Relaxed structures: ZnO

Biaxial strain was applied to ZnO in the (0001) plane. Positive strain is tensile. The atoms and the rest of the lattice relaxed, so that the only stress is the imposed one.

ZnO (P63mc), relaxed in PBEsol (VASP):
{"group": "P6_3mc", "cell": {"a": 3.238, "c": 5.226}, "sites": [["O", "2b", "1/3", "2/3", 0.3797], ["Zn", "2b", "1/3", "2/3", 0.0007]]}

ZnO (P63mc), +1.2% biaxial strain in the (0001) plane, relaxed in PBEsol (VASP):
{"group": "P6_3mc", "cell": {"a": 3.276, "c": 5.162}, "sites": [["O", "2b", "1/3", "2/3", 0.3828], ["Zn", "2b", "1/3", "2/3", 0.9975]]}

ZnO (P63mc), +1.2% biaxial strain in the (0001) plane, relaxed in PBE+D3(BJ) (SIESTA):
{"group": "P6_3mc", "cell": {"a": 3.296, "c": 5.159}, "sites": [["O", "2b", "1/3", "2/3", 0.3836], ["Zn", "2b", "1/3", "2/3", 0.9967]]}

ZnO (P63mc), +2.4% biaxial strain in the (0001) plane, relaxed in PBEsol (VASP):
{"group": "P6_3mc", "cell": {"a": 3.315, "c": 5.094}, "sites": [["O", "2b", "1/3", "2/3", 0.3861], ["Zn", "2b", "1/3", "2/3", 0.9942]]}

ZnO (P63mc), +2.4% biaxial strain in the (0001) plane, relaxed in PBE+D3(BJ) (SIESTA):
{"group": "P6_3mc", "cell": {"a": 3.335, "c": 5.075}, "sites": [["O", "2b", "1/3", "2/3", 0.3876], ["Zn", "2b", "1/3", "2/3", 0.9927]]}

ZnO (P63mc), +3.6% biaxial strain in the (0001) plane, relaxed in PBEsol (VASP):
{"group": "P6_3mc", "cell": {"a": 3.354, "c": 5.019}, "sites": [["O", "2b", "1/3", "2/3", 0.3897], ["Zn", "2b", "1/3", "2/3", 0.9906]]}

ZnO (P63mc), +3.6% biaxial strain in the (0001) plane, relaxed in PBE+D3(BJ) (SIESTA):
{"group": "P6_3mc", "cell": {"a": 3.374, "c": 5.003}, "sites": [["O", "2b", "1/3", "2/3", 0.3912], ["Zn", "2b", "1/3", "2/3", 0.9891]]}

ZnO (P63mc), +3.6% biaxial strain in the (0001) plane, other dimensions held, relaxed in PBEsol (VASP):
{"group": "P6_3mc", "cell": {"a": 3.354, "c": 5.226}, "sites": [["O", "2b", "1/3", "2/3", 0.3835], ["Zn", "2b", "1/3", "2/3", 0.9968]]}

ZnO (P63mc), +3.6% biaxial strain in the (0001) plane, other dimensions held, relaxed in PBE+D3(BJ) (SIESTA):
{"group": "P6_3mc", "cell": {"a": 3.374, "c": 5.242}, "sites": [["O", "2b", "1/3", "2/3", 0.3838], ["Zn", "2b", "1/3", "2/3", 0.9966]]}
